Relaxed structures: Al2MoO6

Films of Al2MoO6 with (001) faces were cut to different thicknesses. Each has the bulk's composition, and bare surfaces. The in-plane lattice was held at the bulk's, and all atoms relaxed.

Al2MoO6 (P42/mnm), relaxed in HSE06 (VASP):
{"group": "P4_2/mnm", "cell": {"a": 4.479, "c": 8.547}, "sites": [["Al", "4e", 0, 0, 0.3362], ["Mo", "2a", 0, 0, 0], ["O", "4f", 0.1959, 0.8041, 0.5], ["O", "8j", 0.1972, 0.8028, 0.1652]]}

Al2MoO6 (P42/mnm), relaxed in PBEsol (Quantum ESPRESSO):
{"group": "P4_2/mnm", "cell": {"a": 4.493, "c": 8.572}, "sites": [["Al", "4e", 0, 0, 0.3359], ["Mo", "2a", 0, 0, 0], ["O", "4f", 0.1956, 0.8044, 0.5], ["O", "8j", 0.1984, 0.8016, 0.1656]]}

The (001) surface of Al2MoO6 (P42/mnm), 4.3 Å film, relaxed in HSE06 (VASP):
9
Lattice="4.4796 0 0 0 4.4796 0 0 0 15.8431" pbc="T T F"
O 1.277 1.277 6.551
O 3.202 3.202 6.551
Al 0 0 6.69
O 3.576 0.903 7.922
Mo 2.24 2.24 7.922
O 0.903 3.576 7.922
Al 0 0 9.153
O 1.277 1.277 9.293
O 3.202 3.202 9.293

The (001) surface of Al2MoO6 (P42/mnm), 4.3 Å film, relaxed in PBEsol (Quantum ESPRESSO):
9
Lattice="4.4933 0 0 0 4.4933 0 0 0 15.8431" pbc="T T F"
O 1.28 1.28 6.538
O 3.213 3.213 6.538
Al 0 0 6.678
O 3.589 0.905 7.922
Mo 2.247 2.247 7.922
O 0.905 3.589 7.922
Al 0 0 9.165
O 1.28 1.28 9.305
O 3.213 3.213 9.305

The (001) surface of Al2MoO6 (P42/mnm), 4.3 Å film, relaxed in r2SCAN (VASP):
9
Lattice="4.4851 0 0 0 4.4851 0 0 0 15.8431" pbc="T T F"
O 1.273 1.273 6.533
O 3.212 3.212 6.533
Al 0 0 6.681
O 3.585 0.9 7.922
Mo 2.243 2.243 7.922
O 0.9 3.585 7.922
Al 0 0 9.162
O 1.273 1.273 9.31
O 3.212 3.212 9.31

The (001) surface of Al2MoO6 (P42/mnm), 8.6 Å film, relaxed in HSE06 (VASP):
18
Lattice="4.4796 0 0 0 4.4796 0 0 0 20.1299" pbc="T T F"
O 1.255 1.255 6.517
O 3.225 3.225 6.517
Al 0 0 6.826
Mo 2.24 2.24 7.761
O 3.572 0.907 7.991
O 0.907 3.572 7.991
O 1.367 1.367 9.282
O 3.113 3.113 9.282
Al 0 0 9.475
Al 2.24 2.24 10.655
O 3.607 0.873 10.848
O 0.873 3.607 10.848
O 1.332 1.332 12.139
O 3.147 3.147 12.139
Mo 0 0 12.369
Al 2.24 2.24 13.303
O 3.495 0.985 13.613
O 0.985 3.495 13.613

The (001) surface of Al2MoO6 (P42/mnm), 8.6 Å film, relaxed in PBEsol (Quantum ESPRESSO):
18
Lattice="4.4933 0 0 0 4.4933 0 0 0 20.1299" pbc="T T F"
O 1.258 1.258 6.498
O 3.236 3.236 6.498
Al 0 0 6.806
Mo 2.247 2.247 7.758
O 3.587 0.907 7.99
O 0.907 3.587 7.99
O 1.367 1.367 9.283
O 3.126 3.126 9.283
Al 0 0 9.468
Al 2.247 2.247 10.662
O 3.614 0.88 10.847
O 0.88 3.614 10.847
O 1.34 1.34 12.14
O 3.153 3.153 12.14
Mo 0 0 12.372
Al 2.247 2.247 13.324
O 3.504 0.989 13.632
O 0.989 3.504 13.632

The (001) surface of Al2MoO6 (P42/mnm), 8.6 Å film, relaxed in r2SCAN (VASP):
18
Lattice="4.4851 0 0 0 4.4851 0 0 0 20.1299" pbc="T T F"
O 1.25 1.25 6.494
O 3.235 3.235 6.494
Al 0 0 6.809
Mo 2.243 2.243 7.756
O 3.583 0.902 7.99
O 0.902 3.583 7.99
O 1.364 1.364 9.29
O 3.121 3.121 9.29
Al 0 0 9.468
Al 2.243 2.243 10.662
O 3.606 0.879 10.84
O 0.879 3.606 10.84
O 1.341 1.341 12.14
O 3.144 3.144 12.14
Mo 0 0 12.373
Al 2.243 2.243 13.32
O 3.493 0.992 13.636
O 0.992 3.493 13.636

The (001) surface of Al2MoO6 (P42/mnm), 12.9 Å film, relaxed in HSE06 (VASP):
27
Lattice="4.4796 0 0 0 4.4796 0 0 0 24.4166" pbc="T T F"
O 1.259 1.259 6.532
O 3.221 3.221 6.532
Al 0 0 6.802
Mo 2.24 2.24 7.796
O 3.579 0.901 7.983
O 0.901 3.579 7.983
O 1.372 1.372 9.304
O 3.107 3.107 9.304
Al 0 0 9.406
O 3.595 0.884 10.798
Al 2.24 2.24 10.763
O 0.884 3.595 10.798
Mo 0 0 12.208
O 1.361 1.361 12.208
O 3.119 3.119 12.208
O 3.595 0.884 13.619
O 0.884 3.595 13.619
Al 2.24 2.24 13.654
Al 0 0 15.011
O 1.372 1.372 15.112
O 3.107 3.107 15.112
O 3.579 0.901 16.434
O 0.901 3.579 16.434
Mo 2.24 2.24 16.621
Al 0 0 17.615
O 1.259 1.259 17.885
O 3.221 3.221 17.885

The (001) surface of Al2MoO6 (P42/mnm), 12.9 Å film, relaxed in PBEsol (Quantum ESPRESSO):
27
Lattice="4.4933 0 0 0 4.4933 0 0 0 24.4166" pbc="T T F"
O 1.261 1.261 6.506
O 3.232 3.232 6.506
Al 0 0 6.777
Mo 2.247 2.247 7.784
O 3.592 0.901 7.974
O 0.901 3.592 7.974
O 1.372 1.372 9.3
O 3.121 3.121 9.3
Al 0 0 9.398
O 3.601 0.893 10.79
Al 2.247 2.247 10.758
O 0.893 3.601 10.79
Mo 0 0 12.208
O 1.367 1.367 12.208
O 3.127 3.127 12.208
O 3.601 0.893 13.626
O 0.893 3.601 13.626
Al 2.247 2.247 13.658
Al 0 0 15.019
O 1.372 1.372 15.116
O 3.121 3.121 15.116
O 3.592 0.901 16.442
O 0.901 3.592 16.442
Mo 2.247 2.247 16.633
Al 0 0 17.64
O 1.261 1.261 17.911
O 3.232 3.232 17.911

The (001) surface of Al2MoO6 (P42/mnm), 12.9 Å film, relaxed in r2SCAN (VASP):
27
Lattice="4.4851 0 0 0 4.4851 0 0 0 24.4166" pbc="T T F"
O 1.254 1.254 6.501
O 3.231 3.231 6.501
Al 0 0 6.78
Mo 2.243 2.243 7.782
O 3.589 0.896 7.974
O 0.896 3.589 7.974
O 1.368 1.368 9.305
O 3.117 3.117 9.305
Al 0 0 9.396
O 3.594 0.891 10.783
Al 2.243 2.243 10.757
O 0.891 3.594 10.783
Mo 0 0 12.208
O 1.368 1.368 12.208
O 3.117 3.117 12.208
O 3.594 0.891 13.633
O 0.891 3.594 13.633
Al 2.243 2.243 13.659
Al 0 0 15.02
O 1.368 1.368 15.111
O 3.117 3.117 15.111
O 3.589 0.896 16.443
O 0.896 3.589 16.443
Mo 2.243 2.243 16.635
Al 0 0 17.637
O 1.254 1.254 17.916
O 3.231 3.231 17.916

The (001) surface of Al2MoO6 (P42/mnm), 17.1 Å film, relaxed in HSE06 (VASP):
36
Lattice="4.4796 0 0 0 4.4796 0 0 0 28.7033" pbc="T T F"
O 1.258 1.258 6.536
O 3.221 3.221 6.536
Al 0 0 6.812
Mo 2.24 2.24 7.797
O 3.578 0.901 7.991
O 0.901 3.578 7.991
O 1.371 1.371 9.307
O 3.108 3.108 9.307
Al 0 0 9.422
O 3.597 0.882 10.812
Al 2.24 2.24 10.751
O 0.882 3.597 10.812
Mo 0 0 12.237
O 1.361 1.361 12.201
O 3.118 3.118 12.201
O 3.594 0.885 13.636
Al 2.24 2.24 13.59
O 0.885 3.594 13.636
Al 0 0 15.113
O 1.354 1.354 15.068
O 3.125 3.125 15.068
O 3.601 0.878 16.503
Mo 2.24 2.24 16.467
O 0.878 3.601 16.503
O 1.357 1.357 17.891
O 3.122 3.122 17.891
Al 0 0 17.952
Al 2.24 2.24 19.281
O 3.611 0.868 19.396
O 0.868 3.611 19.396
O 1.338 1.338 20.712
O 3.141 3.141 20.712
Mo 0 0 20.906
Al 2.24 2.24 21.891
O 3.498 0.982 22.167
O 0.982 3.498 22.167

The (001) surface of Al2MoO6 (P42/mnm), 17.1 Å film, relaxed in PBEsol (Quantum ESPRESSO):
36
Lattice="4.4933 0 0 0 4.4933 0 0 0 28.7033" pbc="T T F"
O 1.261 1.261 6.504
O 3.232 3.232 6.504
Al 0 0 6.78
Mo 2.247 2.247 7.779
O 3.591 0.902 7.976
O 0.902 3.591 7.976
O 1.371 1.371 9.296
O 3.122 3.122 9.296
Al 0 0 9.407
Al 2.247 2.247 10.741
O 3.602 0.891 10.798
O 0.891 3.602 10.798
Mo 0 0 12.229
O 1.367 1.367 12.194
O 3.126 3.126 12.194
O 3.6 0.893 13.637
Al 2.247 2.247 13.592
O 0.893 3.6 13.637
Al 0 0 15.111
O 1.353 1.353 15.066
O 3.14 3.14 15.066
O 3.613 0.88 16.509
Mo 2.247 2.247 16.474
O 0.88 3.613 16.509
O 1.356 1.356 17.905
O 3.138 3.138 17.905
Al 0 0 17.962
Al 2.247 2.247 19.296
O 3.618 0.876 19.407
O 0.876 3.618 19.407
O 1.345 1.345 20.727
O 3.149 3.149 20.727
Mo 0 0 20.924
Al 2.247 2.247 21.923
O 3.508 0.986 22.199
O 0.986 3.508 22.199

The (001) surface of Al2MoO6 (P42/mnm), 17.1 Å film, relaxed in r2SCAN (VASP):
36
Lattice="4.4851 0 0 0 4.4851 0 0 0 28.7033" pbc="T T F"
O 1.254 1.254 6.5
O 3.232 3.232 6.5
Al 0 0 6.785
Mo 2.243 2.243 7.779
O 3.588 0.897 7.977
O 0.897 3.588 7.977
O 1.368 1.368 9.303
O 3.117 3.117 9.303
Al 0 0 9.407
Al 2.243 2.243 10.742
O 3.596 0.889 10.792
O 0.889 3.596 10.792
Mo 0 0 12.23
O 1.369 1.369 12.194
O 3.116 3.116 12.194
O 3.594 0.891 13.644
Al 2.243 2.243 13.592
O 0.891 3.594 13.644
Al 0 0 15.111
O 1.351 1.351 15.059
O 3.134 3.134 15.059
O 3.611 0.874 16.509
Mo 2.243 2.243 16.474
O 0.874 3.611 16.509
O 1.353 1.353 17.911
O 3.132 3.132 17.911
Al 0 0 17.962
Al 2.243 2.243 19.296
O 3.61 0.875 19.4
O 0.875 3.61 19.4
O 1.346 1.346 20.726
O 3.139 3.139 20.726
Mo 0 0 20.925
Al 2.243 2.243 21.919
O 3.496 0.989 22.203
O 0.989 3.496 22.203
